Relaxed structures: Ru2Co2NiSi10

The outermost plane of Co on both faces of a (110) film of Ru2Co2NiSi10 was replaced by V, W or Ir. The film has 30 atoms in its cell. They relaxed, at the in-plane lattice that an earlier step gave it.

A (110) film of Ru2Co2NiSi10, about 9 Å thick (on the ordered crystal's own axes), relaxed in PBEsol:
30
Lattice="6.6363 0.0018 0 -1.4842 6.6305 0 0 0 21.6535" pbc="T T F"
Si 0.594 5.639 6.534
Co 2.845 4.829 6.73
Si 5.175 4.227 6.965
Si 1.06 1.178 7.492
Si 3.078 2.734 7.534
Ru 5.355 1.995 8.008
Si 3.975 6.205 8.02
Ni -0.467 5.638 8.63
Si 1.799 4.918 8.687
Si -0.616 3.617 9.536
Ru 1.592 2.628 9.612
Si 2.182 0.34 9.93
Si 3.967 2.164 9.91
Co 2.953 6.498 10.069
Si 5.032 5.733 10.642
Si 2.806 4.297 11.011
Co 4.885 3.532 11.585
Si 5.356 1.235 11.743
Si 0.504 3.057 11.724
Ru 1.094 0.77 12.041
Si 1.818 6.41 12.118
Ni 1.669 4.39 13.024
Si -0.597 5.11 12.967
Ru 3.968 1.404 13.646
Si 3.864 3.825 13.634
Si 6.245 0.665 14.119
Si 1.626 2.219 14.162
Si 2.663 5.803 14.688
Co 4.994 5.2 14.924
Si 0.608 4.389 15.119

A (110) film of Ru2Co2NiSi10, about 9 Å thick (on the ordered crystal's own axes), with V for the outermost Co, spin-polarized, relaxed in PBEsol:
30
Lattice="6.6363 0.0018 0 -1.4842 6.6305 0 0 0 21.5865" pbc="T T F"
V 2.845 4.85 6.323
Si 0.531 5.799 6.536
Si 5.212 4.212 6.935
Si 1.01 1.214 7.515
Si 3.055 2.742 7.487
Ru 5.34 1.99 7.987
Si 3.943 6.191 7.973
Si 1.837 4.92 8.602
Ni -0.476 5.627 8.591
Si -0.628 3.621 9.507
Ru 1.584 2.633 9.573
Si 2.182 0.336 9.891
Si 3.953 2.164 9.884
Co 2.953 6.5 10.04
Si 5.032 5.729 10.615
Si 2.807 4.301 10.972
Co 4.886 3.529 11.547
Si 5.369 1.235 11.703
Si 0.505 3.061 11.696
Ru 1.102 0.765 12.013
Si 1.83 6.407 12.079
Ni 1.679 4.401 12.996
Si -0.635 5.108 12.984
Ru 3.983 1.409 13.599
Si 3.896 3.838 13.613
Si 6.268 0.657 14.099
Si 1.676 2.184 14.072
Si 2.627 5.818 14.651
Si 0.671 4.228 15.051
V 4.993 5.18 15.263

A (110) film of Ru2Co2NiSi10, about 9 Å thick (on the ordered crystal's own axes), with W for the outermost Co, relaxed in PBEsol:
30
Lattice="6.6363 0.0018 0 -1.4842 6.6305 0 0 0 21.5865" pbc="T T F"
W 2.819 4.83 6.376
Si 0.535 5.822 6.527
Si 5.213 4.206 6.946
Si 0.981 1.205 7.513
Si 3.038 2.725 7.501
Ru 5.327 1.995 7.985
Si 3.938 6.21 7.978
Si 1.816 4.909 8.623
Ni -0.493 5.641 8.581
Si -0.632 3.631 9.493
Ru 1.57 2.625 9.567
Si 2.177 0.329 9.889
Si 3.947 2.163 9.892
Co 2.944 6.495 10.048
Si 5.027 5.735 10.622
Si 2.811 4.295 10.965
Co 4.894 3.535 11.539
Si 5.376 1.236 11.695
Si 0.509 3.068 11.697
Ru 1.117 0.772 12.02
Si 1.834 6.397 12.094
Ni 1.695 4.387 13.006
Si -0.613 5.119 12.963
Ru 3.996 1.404 13.602
Si 3.901 3.819 13.608
Si 6.285 0.675 14.085
Si 1.706 2.193 14.073
Si 2.626 5.824 14.64
Si 0.667 4.206 15.06
W 5.019 5.199 15.21

A (110) film of Ru2Co2NiSi10, about 9 Å thick (on the ordered crystal's own axes), with Ir for the outermost Co, relaxed in PBEsol:
30
Lattice="6.6363 0.0018 0 -1.4842 6.6305 0 0 0 21.5865" pbc="T T F"
Si 0.506 5.64 6.448
Ir 2.836 4.833 6.628
Si 5.231 4.177 6.894
Si 1.041 1.16 7.421
Si 3.087 2.654 7.494
Ru 5.349 1.973 7.973
Si 4.025 6.21 8.041
Ni -0.46 5.624 8.594
Si 1.764 4.925 8.692
Si -0.617 3.603 9.493
Ru 1.595 2.626 9.571
Si 2.173 0.339 9.9
Si 3.964 2.167 9.882
Co 2.944 6.496 10.039
Si 5.03 5.737 10.608
Si 2.808 4.293 10.979
Co 4.894 3.533 11.548
Si 5.359 1.232 11.705
Si 0.513 3.058 11.687
Ru 1.092 0.771 12.016
Si 1.819 6.425 12.094
Si -0.562 5.102 12.894
Ni 1.662 4.404 12.993
Si 3.813 3.82 13.546
Ru 3.973 1.426 13.613
Si 6.236 0.745 14.092
Si 1.645 2.237 14.165
Si 2.607 5.853 14.692
Ir 5.002 5.196 14.958
Si 0.696 4.388 15.139
